Relaxed structures: HgSnSe3

Sheets with different numbers of (0001) layers were taken from layered HgSnSe3, stacked as in the bulk. Each sheet stands free in vacuum, and its atoms and in-plane lattice relaxed.

HgSnSe3 (P3m1), relaxed in PBE+D3(BJ) (VASP):
{"group": "P3m1", "cell": {"a": 3.984, "c": 9.166}, "sites": [["Hg", "1c", "2/3", "1/3", 0.2091], ["Se", "1a", 0, 0, 0.9902], ["Se", "1b", "1/3", "2/3", 0.3523], ["Se", "1c", "2/3", "1/3", 0.6416], ["Sn", "1b", "1/3", "2/3", 0.8069]]}

A sheet of HgSnSe3 (P3m1), 1 layer, unstable to distortion according to a learned potential, relaxed in PBE+D3(BJ) (VASP):
5
Lattice="3.9641 0 0 -1.982 3.433 0 0 0 19.514" pbc="T T F"
Se 1.982 1.144 6.464
Sn 0 2.289 7.997
Se 0 0 9.66
Hg 1.982 1.144 11.754
Se 0 2.289 13.05

A sheet of HgSnSe3 (P3m1), 2 layers, relaxed in PBE+D3(BJ) (VASP):
10
Lattice="3.9725 0 0 -1.9862 3.4403 0 0 0 28.6801" pbc="T T F"
Se 1.986 1.147 6.419
Sn 0 2.294 7.946
Se 0 0 9.609
Hg 1.986 1.147 11.666
Se 0 2.294 12.962
Se 1.986 1.147 15.704
Sn 0 2.294 17.225
Se 0 0 18.895
Hg 1.986 1.147 20.982
Se 0 2.294 22.275

A sheet of HgSnSe3 (P3m1), 3 layers, relaxed in PBE+D3(BJ) (VASP):
15
Lattice="3.9772 0 0 -1.9886 3.4443 0 0 0 37.8462" pbc="T T F"
Se 1.989 1.148 6.401
Sn 0 2.296 7.924
Se 0 0 9.588
Hg 1.989 1.148 11.638
Se 0 2.296 12.933
Se 1.989 1.148 15.662
Sn 0 2.296 17.177
Se 0 0 18.853
Hg 1.989 1.148 20.882
Se 0 2.296 22.189
Se 1.989 1.148 24.896
Sn 0 2.296 26.416
Se 0 0 28.085
Hg 1.989 1.148 30.168
Se 0 2.296 31.458
